Monoclinic AlTaN2O from first principles

This crystal was modelled from AlNbN2O (Cm; itself made from Ge2N2O by substitution) by replacing Nb by Ta.

VASP relaxed the cell in PBEsol, with PBE PAW potentials (N, O, Al, Ta_pv), a 520 eV cutoff, Gaussian smearing of 0.02 eV. That geometry also served for the hybrid HSE06 (VASP). A copy was also relaxed with the machine-learned potential MACE-MPA-0.

Computing times, on virtual CPUs of a shared Intel Xeon server
Method | k-points | One run
PBEsol (VASP) | 5×5×5 | 2.4 min on 1 CPU
HSE06 (VASP) | 3×3×3 | 2.1 min on 8 CPUs
MACE-MPA-0 | n/a | under 1 s on 1 CPU
One run is the wall time to compute the 10-atom cell from scratch, at fixed geometry with those k-points, plus any analysis of its bands, orbitals and charges, which differs between methods.

The crystal is monoclinic (Cm). Its primitive cell in JSON:
{"lattice_angstrom": [[2.7114, -5.1558, 0.23], [2.7114, 5.1558, 0.23], [0.4116, 0.0, 5.3653]], "species": ["N", "N", "N", "N", "O", "O", "Al", "Al", "Ta", "Ta"], "fractional": [[0.0994, 0.6685, 0.7985], [0.762, 0.2902, 0.3145], [0.2902, 0.762, 0.3145], [0.6685, 0.0994, 0.7985], [0.2599, 0.2599, 0.614], [0.8611, 0.8611, 0.177], [0.6575, 0.9812, 0.1325], [0.9812, 0.6575, 0.1325], [0.3914, 0.0288, 0.5811], [0.0288, 0.3914, 0.5811]]}

Property | Method and value
Band gap (eV) | PBEsol gives 2.24, HSE06 gives 3.47
Formation energy (eV/atom) | PBEsol gives −1.672, MACE-MPA-0 gives −1.681
Volume per atom (Å³) | PBEsol gives 14.90, MACE-MPA-0 gives 14.63
Mean static permittivity | PBEsol gives 16.1
Bulk modulus (GPa) | PBEsol gives 79, MACE-MPA-0 gives 81

In PBEsol the gap is direct; the valence edge is mainly N p; the conduction edge is mainly Ta d.

At 0 K, PBEsol finds no imaginary vibration at the zone centre.